Relaxed structures: LiAg2BiCl6

One point defect at a time was put into LiAg2BiCl6: Ag vacancy (site 2 of 2); Bi-on-Ag antisite (site 2 of 2). The perfect cell has 30 atoms. Its lattice was held, and the atoms relaxed.

A neutral Ag vacancy (site 2 of 2) in LiAg2BiCl6 (R3), 30-atom cell, spin-polarized, relaxed in r2SCAN (VASP):
29
Lattice="-3.4094 -5.9052 0 3.4094 -5.9052 0 0 0 18.1218" pbc="T T T"
Li 0 0 0.181
Cl 1.083 -9.772 1.167
Cl -2.186 -7.862 1.167
Cl 1.103 -5.986 1.167
Ag 0 -3.937 2.541
Bi 0 -7.874 3.078
Cl -0.964 -5.794 4.337
Cl 2.09 -3.843 4.337
Cl -1.127 -2.174 4.337
Li 0 -3.937 6.042
Cl 1.197 -5.793 7.304
Cl -2.206 -4.046 7.304
Cl 1.008 -1.972 7.304
Ag 0 -7.874 8.426
Bi 0 0 8.779
Cl -0.955 -9.708 10.386
Cl 2.066 -7.783 10.386
Cl -1.112 -6.13 10.386
Ag 0 -3.937 11.24
Li 0 -7.874 11.907
Cl 1.026 -5.799 13.306
Cl -2.126 -3.894 13.306
Cl 1.1 -2.117 13.306
Ag 0 0 14.529
Bi 0 -3.937 14.983
Cl -1.008 -9.976 16.351
Cl 2.325 -7.695 16.351
Cl -1.317 -5.949 16.351
Ag 0 -7.874 17.643

A neutral Ag vacancy (site 2 of 2) in LiAg2BiCl6 (R3), 30-atom cell, spin-polarized, relaxed in PBEsol (GPAW) (doubtful):
29
Lattice="-3.3707 -5.8381 0 3.3707 -5.8381 0 0 0 17.9299" pbc="T T T"
Li 0 0 0.158
Cl 1.101 -9.645 1.15
Cl -2.161 -7.807 1.15
Cl 1.061 -5.901 1.15
Ag 0 -3.892 2.549
Bi 0 -7.784 3.03
Cl -0.98 -5.713 4.29
Cl 2.067 -3.83 4.29
Cl -1.087 -2.133 4.29
Li 0 -3.892 5.958
Cl 1.184 -5.772 7.206
Cl -2.22 -3.977 7.206
Cl 1.036 -1.927 7.206
Ag 0 -7.784 8.368
Bi 0 0 8.689
Cl -0.997 -9.574 10.257
Cl 2.049 -7.753 10.257
Cl -1.051 -6.026 10.257
Ag 0 -3.892 11.249
Li 0 -7.784 11.769
Cl 1.056 -5.715 13.144
Cl -2.106 -3.895 13.144
Cl 1.051 -2.067 13.144
Ag 0 0 14.405
Bi 0 -3.892 14.848
Cl -0.975 -9.855 16.175
Cl 2.281 -7.593 16.175
Cl -1.306 -5.905 16.175
Ag 0 -7.784 17.484

A neutral Bi-on-Ag antisite (site 2 of 2) in LiAg2BiCl6 (R3), 30-atom cell, relaxed in r2SCAN (VASP):
30
Lattice="-3.4094 -5.9052 0 3.4094 -5.9052 0 0 0 18.1218" pbc="T T T"
Li 0 0 0.314
Cl 0.974 -9.759 1.147
Cl -2.12 -7.775 1.147
Cl 1.145 -6.087 1.147
Ag 0 -3.937 2.2
Bi 0 -7.874 2.96
Cl -1.135 -5.766 4.173
Cl 2.151 -4.005 4.173
Cl -1.016 -2.04 4.173
Li 0 -3.937 5.468
Bi 0 0 6.833
Cl 0.803 -5.698 7.088
Cl -1.927 -3.752 7.088
Cl 1.124 -2.36 7.088
Ag 0 -7.874 8.203
Bi 0 0 10.04
Cl -1.191 -9.44 10.204
Cl 1.952 -8.122 10.204
Cl -0.761 -6.059 10.204
Ag 0 -3.937 11.598
Li 0 -7.874 12.014
Cl 1.172 -9.723 13.272
Cl -2.187 -7.964 13.272
Cl 1.015 -5.934 13.272
Ag 0 0 14.438
Bi 0 -3.937 14.996
Cl -1.319 -5.773 16.383
Cl 2.25 -4.161 16.383
Cl -0.931 -1.876 16.383
Ag 0 -7.874 17.348

A neutral Bi-on-Ag antisite (site 2 of 2) in LiAg2BiCl6 (R3), 30-atom cell, relaxed in PBEsol (GPAW):
30
Lattice="-3.3707 -5.8381 0 3.3707 -5.8381 0 0 0 17.9299" pbc="T T T"
Li 0 0 0.204
Cl 1.003 -9.628 1.139
Cl -2.099 -7.731 1.139
Cl 1.095 -5.993 1.139
Ag 0 -3.892 2.249
Bi 0 -7.784 2.926
Cl -1.172 -5.689 4.133
Cl 2.142 -4.008 4.133
Cl -0.971 -1.979 4.133
Li 0 -3.892 5.403
Bi 0 0 6.696
Cl 0.779 -5.639 7.02
Cl -1.903 -3.693 7.02
Cl 1.124 -2.344 7.02
Ag 0 -7.784 8.119
Bi 0 0 9.899
Cl -1.194 -9.32 10.097
Cl 1.927 -8.05 10.097
Cl -0.733 -5.983 10.097
Ag 0 -3.892 11.492
Li 0 -7.784 11.852
Cl 1.17 -9.635 13.142
Cl -2.188 -7.872 13.142
Cl 1.018 -5.846 13.142
Ag 0 0 14.284
Bi 0 -3.892 14.852
Cl -1.322 -5.753 16.22
Cl 2.273 -4.107 16.22
Cl -0.95 -1.817 16.22
Ag 0 -7.784 17.198
